Tetragonal AuBSe2 from first principles

AuBSe2 was modelled from CuBSe2 (I-42d) by replacing Cu by Au.

How was it computed?
HSE06: hybrid DFT (VASP), gave the structure
r2SCAN: meta-GGA DFT (VASP), relaxed for itself
r2SCAN+D3(BJ)-ATM+SOC: meta-GGA DFT (our DFT code), relaxed for itself

Computing times, on virtual CPUs of a shared AMD EPYC server
Method | k-points | One run
HSE06 (VASP) | 3×3×3 | not given
r2SCAN (VASP) | 7×7×7 | not given
r2SCAN+D3(BJ)-ATM+SOC (our DFT code) | 7×7×7 | 2.5 min on 4 CPUs
MVS (VASP) | 7×7×7 | not given
DD-r2SCANH (our DFT code) | 4×4×4 | 86 s on 2 CPUs
G0W0@HSE06 (VASP) | 3×3×3 | not given
evGW0@PBEsol (VASP) | 3×3×3 | not given
One run is the wall time to compute the 8-atom cell from scratch, at fixed geometry with those k-points, plus any analysis of its bands, orbitals and charges, which differs between methods. One run of DD-r2SCANH (our DFT code) leaves out the run for its permittivity. Semilocal runs correct the energies, forces and stresses of HSE06 (VASP) for a coarse k-mesh, and a single run's time leaves them out.

A machine-learned potential finds that this structure, once disturbed, distorts and gains at least 46 meV per atom. Optical values are for the mean permittivity over polarisations, from direct transitions, broadened by 0.1 eV or more, and lack excitons, local fields and phonons. They have a k-mesh of their own (14×14×14), which can leave them a few per cent off. For HSE06 they come from its own bands, often on a coarser mesh. The onset of absorption is not the band gap. In tests on known crystals, it was typically 23% too low in PBEsol and 8% too low in r2SCAN, but 9% too high with the hybrid HSE06. In tests on transparent crystals, the index at 589 nm was typically 11% too high in PBEsol and 6% too high in r2SCAN, and 3 or 4% off with the hybrid HSE06. The HSE06 k-mesh is coarse, which can put its gap about 0.05 eV off.

Where are the atoms?
The crystal is tetragonal, I-42d (No. 122), with a = 5.616 Å, c = 9.554 Å. Its sites are B 4b (0, 0, 1/2); Au 4a (0, 0, 0); Se 8d (1/4, 0.175, 0.375). B has 4 Se at 2.09 Å; Au has 4 Se at 2.60 Å.

What does the calculation predict?
Property | HSE06 | r2SCAN | r2SCAN+D3(BJ)-ATM+SOC
Band gap (eV) | 1.64 | 0.90 | 0.92
Formation energy (eV/atom) | 0.009 | 0.036 | 0.051
Volume per atom (Å³) | 18.83 | 18.98 | 18.72
Onset of strong absorption (10 per μm), in eV | 2.78 | 2.07 | n/a
Reflectance at 589 nm (%) | 29.3 | 40.3 | n/a
Refractive index at 589 nm | 3.36 | 4.40 | n/a

In HSE06 the conduction edge is mainly Se s, Au s and B s. The self-consistent evGW0@PBEsol in the program VASP gives a band gap of 1.37 eV. All-electron LDA in the program FLEUR disagrees on the band gap, giving 0.46 eV. Local-orbital PBEsol in the program CP2K disagrees on the band gap, giving 0.48 eV.

What is known of its stability?
At 0 K, PBEsol in the program GPAW finds it unstable, with imaginary vibration at the zone centre (down to 26i cm⁻¹).